Relaxed structures: Mo3Ir2Cu3

In Mo3Ir2Cu3, every Ir atom was replaced by Co, Rh or Pt. Each began in the structure of Mo3Ir2Cu3, and the atoms and the lattice relaxed within its symmetry.

Mo3Ir2Cu3 (R32), relaxed in PBEsol:
{"group": "R32", "cell": {"a": 7.086, "c": 7.61}, "sites": [["Cu", "9d", 0, 0.2803, 0], ["Ir", "6c", 0, 0, 0.2468], ["Mo", "9e", 0, 0.7173, 0.5]]}

Mo3Ir2Cu3 (R32), relaxed in r2SCAN+rVV10:
{"group": "R32", "cell": {"a": 7.098, "c": 7.624}, "sites": [["Cu", "9d", 0, 0.2806, 0], ["Ir", "6c", 0, 0, 0.2457], ["Mo", "9e", 0, 0.7175, 0.5]]}

Mo3Ir2Cu3 (R32), relaxed in HSE06:
{"group": "R32", "cell": {"a": 7.141, "c": 7.56}, "sites": [["Cu", "9d", 0, 0.2808, 0], ["Ir", "6c", 0, 0, 0.2485], ["Mo", "9e", 0, 0.7141, 0.5]]}

Mo3Co2Cu3 (R32), relaxed in PBEsol:
{"group": "R32", "cell": {"a": 6.894, "c": 7.483}, "sites": [["Co", "6c", 0, 0, 0.2398], ["Cu", "9d", 0, 0.2965, 0], ["Mo", "9e", 0, 0.7092, 0.5]]}

Mo3Co2Cu3 (R32), relaxed in r2SCAN+rVV10 (doubtful: a missing or small moment may come from starting with too little spin, or none):
{"group": "R32", "cell": {"a": 6.895, "c": 7.509}, "sites": [["Co", "6c", 0, 0, 0.2364], ["Cu", "9d", 0, 0.2965, 0], ["Mo", "9e", 0, 0.7099, 0.5]]}

Mo3Co2Cu3 (R32), relaxed in HSE06 (doubtful: a missing or small moment may come from starting with too little spin, or none):
{"group": "R32", "cell": {"a": 6.95, "c": 7.422}, "sites": [["Co", "6c", 0, 0, 0.241], ["Cu", "9d", 0, 0.2966, 0], ["Mo", "9e", 0, 0.7054, 0.5]]}

Mo3Rh2Cu3 (R32), relaxed in PBEsol:
{"group": "R32", "cell": {"a": 7.142, "c": 7.418}, "sites": [["Cu", "9d", 0, 0.2918, 0], ["Mo", "9e", 0, 0.7139, 0.5], ["Rh", "6c", 0, 0, 0.2381]]}

Mo3Rh2Cu3 (R32), relaxed in r2SCAN+rVV10:
{"group": "R32", "cell": {"a": 7.159, "c": 7.427}, "sites": [["Cu", "9d", 0, 0.2921, 0], ["Mo", "9e", 0, 0.7142, 0.5], ["Rh", "6c", 0, 0, 0.2367]]}

Mo3Rh2Cu3 (R32), relaxed in HSE06:
{"group": "R32", "cell": {"a": 7.206, "c": 7.37}, "sites": [["Cu", "9d", 0, 0.2905, 0], ["Mo", "9e", 0, 0.7095, 0.5], ["Rh", "6c", 0, 0, 0.2426]]}

Mo3Pt2Cu3 (R32), relaxed in PBEsol:
{"group": "R32", "cell": {"a": 7.273, "c": 7.457}, "sites": [["Cu", "9d", 0, 0.2977, 0], ["Mo", "9e", 0, 0.6886, 0.5], ["Pt", "6c", 0, 0, 0.2782]]}

Mo3Pt2Cu3 (R32), relaxed in r2SCAN+rVV10:
{"group": "R32", "cell": {"a": 7.286, "c": 7.463}, "sites": [["Cu", "9d", 0, 0.2968, 0], ["Mo", "9e", 0, 0.6921, 0.5], ["Pt", "6c", 0, 0, 0.2704]]}

Mo3Pt2Cu3 (R32), relaxed in HSE06:
{"group": "R32", "cell": {"a": 7.344, "c": 7.4}, "sites": [["Cu", "9d", 0, 0.2986, 0], ["Mo", "9e", 0, 0.6847, 0.5], ["Pt", "6c", 0, 0, 0.2809]]}

Mo3Co2Cu3 (R32), held on the lattice of Mo3Ir2Cu3, spin-polarized, relaxed in r2SCAN:
{"group": "R32", "cell": {"a": 7.121, "c": 7.648}, "sites": [["Co", "6c", 0, 0, 0.2249], ["Cu", "9d", 0, 0.3096, 0], ["Mo", "9e", 0, 0.6962, 0.5]]}

Mo3Co2Cu3 (R32), held on the lattice of Mo3Ir2Cu3, spin-polarized, relaxed in PBEsol:
{"group": "R32", "cell": {"a": 7.086, "c": 7.61}, "sites": [["Co", "6c", 0, 0, 0.2409], ["Cu", "9d", 0, 0.303, 0], ["Mo", "9e", 0, 0.7, 0.5]]}

Mo3Co2Cu3 (R32), held on the lattice of Mo3Ir2Cu3, spin-polarized, relaxed in r2SCAN+rVV10:
{"group": "R32", "cell": {"a": 7.099, "c": 7.624}, "sites": [["Co", "6c", 0, 0, 0.2248], ["Cu", "9d", 0, 0.3088, 0], ["Mo", "9e", 0, 0.6979, 0.5]]}

Mo3Co2Cu3 (R32), held on the lattice of Mo3Ir2Cu3, spin-polarized, relaxed in HSE06:
{"group": "R32", "cell": {"a": 7.14, "c": 7.56}, "sites": [["Co", "6c", 0, 0, 0.2191], ["Cu", "9d", 0, 0.3121, 0], ["Mo", "9e", 0, 0.7027, 0.5]]}
